Relaxed structures: BiSbS4

The Sb and Bi atoms of BiSbS4 were arranged in different patterns on the sites that they share. All patterns used one cell of 24 atoms with 8 of these sites, and the atoms and the lattice relaxed.

BiSbS4 (P1), relaxed in r2SCAN+D3(BJ) (VASP):
24
Lattice="0.0019 -7.9297 0.0041 7.79 -1.9843 0.066 0.9579 1.9776 9.2594" pbc="T T T"
S 6.815 -7.926 0.545
S 6.814 -3.961 0.543
Bi 2.363 -7.932 0.902
Bi 2.362 -3.967 0.9
S 4.227 -5.948 1.448
S 4.226 -1.983 1.446
S 0.912 -5.949 3.247
S 0.911 -1.985 3.245
Sb 6.85 -5.955 3.789
Sb 6.849 -1.99 3.787
S 3.502 -3.965 4.256
S 3.501 0 4.254
S 5.394 -7.935 5.057
S 5.393 -3.97 5.055
Bi 2.001 -5.948 5.622
Bi 2 -1.983 5.62
S 7.84 -1.985 6.049
S 7.841 -5.95 6.051
S 4.529 -5.951 7.853
S 4.528 -1.986 7.851
Sb 6.281 -3.976 8.488
Sb 6.28 -0.011 8.486
S 1.788 -3.972 8.732
S 1.787 -0.007 8.73

BiSbS4 (P1), relaxed in rev-vdW-DF2 (VASP):
24
Lattice="0.0012 -7.9563 0.0023 7.8544 -1.9903 0.0582 0.9587 1.9863 9.0769" pbc="T T T"
S 6.872 -7.954 0.524
S 6.871 -3.976 0.522
Bi 2.412 -7.958 0.953
Bi 2.411 -3.98 0.952
S 4.3 -5.969 1.459
S 4.3 -1.991 1.457
S 0.939 -5.969 3.157
S 0.938 -1.991 3.156
Sb 6.902 -5.971 3.622
Sb 6.902 -1.993 3.621
S 3.489 -3.977 4.196
S 3.488 0.001 4.194
S 5.436 -7.96 4.92
S 5.435 -3.982 4.919
Bi 1.99 -5.966 5.601
Bi 1.99 -1.988 5.6
S 7.861 -5.968 5.945
S 7.861 -1.99 5.944
S 4.542 -1.992 7.65
S 4.543 -5.97 7.651
Sb 6.322 -3.983 8.248
Sb 6.322 -0.005 8.247
S 1.824 -3.984 8.556
S 1.823 -0.006 8.554

BiSbS4 (P1), P1 order with 60% unlike pairs, relaxed in r2SCAN+D3(BJ) (VASP):
24
Lattice="0.0032 -7.9366 0.0019 7.7971 -1.9873 0.0531 0.9447 1.9816 9.2655" pbc="T T T"
S 6.926 -7.933 0.601
S 6.945 -3.974 0.596
Sb 2.462 -3.958 0.839
Bi 2.433 -7.943 0.932
S 4.225 -5.886 1.496
S 4.222 -2.061 1.492
S 0.935 -5.991 3.333
S 0.906 -1.946 3.337
Sb 6.84 -5.944 3.839
Sb 6.913 -2.004 3.839
S 3.485 -4 4.324
S 3.501 0.031 4.328
S 5.398 -7.889 5.118
S 5.385 -4.021 5.11
Sb 2.014 -5.958 5.568
Bi 2.023 -1.975 5.702
S 7.893 -5.99 6.087
S 7.87 -1.957 6.12
S 4.528 -5.954 7.879
S 4.479 -1.991 7.868
Bi 6.368 -3.982 8.468
Bi 6.372 0.01 8.455
S 1.865 -3.967 8.781
S 1.882 -0.026 8.777

BiSbS4 (P1), P1 order with 60% unlike pairs, relaxed in rev-vdW-DF2 (VASP):
24
Lattice="0.0023 -7.9621 0.0007 7.8601 -1.9928 0.0438 0.9432 1.9895 9.0825" pbc="T T T"
S 6.976 -7.953 0.585
S 6.988 -3.991 0.578
Sb 2.502 -3.973 0.894
Bi 2.479 -7.972 0.983
S 4.296 -5.912 1.512
S 4.296 -2.059 1.512
S 0.96 -5.99 3.233
S 0.934 -1.97 3.243
Sb 6.92 -5.96 3.654
Sb 6.94 -2.008 3.675
S 3.484 -3.997 4.255
S 3.485 0.019 4.258
S 5.438 -7.935 4.968
S 5.437 -4.013 4.972
Sb 2.002 -5.971 5.536
Bi 2.023 -1.985 5.674
S 7.913 -6.011 5.98
S 7.897 -1.956 6.004
S 4.531 -5.974 7.677
S 4.497 -1.992 7.68
Bi 6.401 -3.995 8.232
Bi 6.405 0.013 8.22
S 1.894 -3.973 8.611
S 1.905 -0.024 8.608

BiSbS4 (P1), P1 order with 60% unlike pairs, relaxed in HSE06+D3 (VASP):
24
Lattice="-0.0032 -7.9646 -0.0047 7.7635 -1.988 0.012 0.8942 1.9971 9.459" pbc="T T T"
S 6.923 -3.991 0.549
S 6.893 -7.976 0.551
Sb 2.453 -3.956 0.791
Bi 2.407 -7.955 0.87
S 4.193 -5.906 1.455
S 4.19 -2.071 1.453
S 0.885 -6.058 3.421
S 0.859 -1.897 3.403
Sb 6.941 -1.982 3.931
Sb 6.678 -5.94 4
S 3.422 -4.066 4.354
S 3.508 0.08 4.411
S 5.282 -4.083 5.212
S 5.361 -7.843 5.261
Sb 2.043 -5.98 5.59
Bi 1.948 -1.973 5.733
S 7.863 -5.968 6.148
S 7.843 -1.99 6.208
S 4.415 -1.994 8.04
S 4.463 -5.966 8.054
Bi 6.299 0.02 8.65
Bi 6.284 -3.983 8.654
S 1.798 -3.974 8.958
S 1.826 -0.014 8.955

BiSbS4 (P1), P1 order with 50% unlike pairs, relaxed in r2SCAN+D3(BJ) (VASP):
24
Lattice="0.0043 -7.9405 0.0212 7.7882 -1.9896 0.0789 0.9662 1.9607 9.2707" pbc="T T T"
S 6.924 -7.87 0.615
S 6.847 -3.998 0.618
Sb 2.492 -7.956 0.896
Bi 2.396 -3.97 0.978
S 4.263 -6.036 1.499
S 4.251 -1.907 1.489
S 0.968 -6.002 3.303
S 0.957 -1.967 3.295
Bi 6.843 -5.983 3.787
Sb 6.885 -2.008 3.855
S 3.51 -3.964 4.304
S 3.516 -0.023 4.308
S 5.399 -7.994 5.15
S 5.39 -3.953 5.13
Bi 2.015 -5.953 5.676
Bi 2.02 -2 5.672
S 7.864 -1.995 6.124
S 7.882 -5.968 6.157
S 4.563 -6.005 7.942
S 4.6 -1.977 7.955
Sb 6.288 -0.059 8.523
Sb 6.408 -4.024 8.585
S 1.912 -3.968 8.812
S 1.843 -0.056 8.824

BiSbS4 (P1), P1 order with 50% unlike pairs, relaxed in rev-vdW-DF2 (VASP):
24
Lattice="0.0044 -7.9578 0.0098 7.8552 -1.9939 0.071 0.9704 1.9778 9.0748" pbc="T T T"
S 6.962 -7.939 0.587
S 6.916 -3.986 0.588
Sb 2.511 -7.967 0.929
Bi 2.462 -3.975 1.034
S 4.328 -6.037 1.504
S 4.322 -1.922 1.499
S 1.005 -6.01 3.2
S 0.996 -1.965 3.2
Bi 6.905 -5.991 3.597
Sb 6.953 -2.001 3.675
S 3.506 -3.968 4.244
S 3.512 -0.018 4.242
S 5.453 -7.999 4.992
S 5.449 -3.966 4.977
Bi 2.011 -5.964 5.643
Bi 2.014 -1.997 5.649
S 7.906 -5.978 6.032
S 7.889 -1.996 6.011
S 4.584 -5.987 7.72
S 4.616 -1.995 7.732
Sb 6.405 -3.994 8.3
Sb 6.37 -0.018 8.287
S 1.933 -3.985 8.623
S 1.891 -0.027 8.623

BiSbS4 (P1), P1 order with 50% unlike pairs, relaxed in HSE06+D3 (VASP):
24
Lattice="-0.0032 -7.991 0.0325 7.7666 -1.995 0.0618 0.9403 1.9614 9.4403" pbc="T T T"
S 6.945 -7.831 0.608
S 6.784 -4.094 0.64
Sb 2.56 -7.99 0.919
Bi 2.318 -3.964 0.902
S 4.245 -6.104 1.477
S 4.237 -1.889 1.466
S 0.91 -6.044 3.381
S 0.905 -1.991 3.378
Bi 6.823 -6.017 3.931
Sb 6.83 -2.033 4.004
S 3.515 -3.991 4.357
S 3.514 -0.046 4.362
S 5.364 -8.048 5.265
S 5.358 -3.967 5.252
Bi 2 -5.998 5.687
Bi 2.016 -2.031 5.691
S 7.874 -2.004 6.212
S 7.89 -6.013 6.25
S 4.492 -6.11 8.115
S 4.536 -1.947 8.12
Sb 6.131 -0.055 8.641
Sb 6.468 -4.056 8.826
S 1.904 -3.947 8.972
S 1.752 -0.129 9.021

BiSbS4 (P-1), relaxed in r2SCAN+D3(BJ) (VASP):
{"group": "P-1", "cell": {"a": 3.968, "b": 8.025, "c": 9.563, "alpha": 80.78, "beta": 78.08, "gamma": 75.71}, "sites": [["Bi", "2i", 0.111, 0.6763, 0.1031], ["S", "2i", 0.1646, 0.021, 0.65], ["S", "2i", 0.287, 0.5766, 0.8486], ["S", "2i", 0.4197, 0.1141, 0.0452], ["S", "2i", 0.464, 0.624, 0.4465], ["Sb", "2i", 0.1941, 0.1992, 0.4118]]}

BiSbS4 (P-1), relaxed in rev-vdW-DF2 (VASP):
{"group": "P-1", "cell": {"a": 3.979, "b": 8.097, "c": 9.348, "alpha": 80.53, "beta": 77.75, "gamma": 75.8}, "sites": [["Bi", "2i", 0.107, 0.6725, 0.1149], ["S", "2i", 0.1606, 0.0236, 0.6553], ["S", "2i", 0.2855, 0.5821, 0.8462], ["S", "2i", 0.4201, 0.1179, 0.0406], ["S", "2i", 0.4631, 0.6257, 0.4465], ["Sb", "2i", 0.1994, 0.198, 0.4029]]}

BiSbS4 (P-1), relaxed in HSE06+D3 (VASP):
{"group": "P-1", "cell": {"a": 3.964, "b": 7.983, "c": 9.741, "alpha": 92.9, "beta": 101.71, "gamma": 104.36}, "sites": [["Bi", "2i", 0.2076, 0.8202, 0.0938], ["S", "2i", 0.0879, 0.1234, 0.5522], ["S", "2i", 0.1392, 0.9287, 0.8498], ["S", "2i", 0.1877, 0.5215, 0.3541], ["S", "2i", 0.4677, 0.3882, 0.0487], ["Sb", "2i", 0.3897, 0.6989, 0.5838]]}
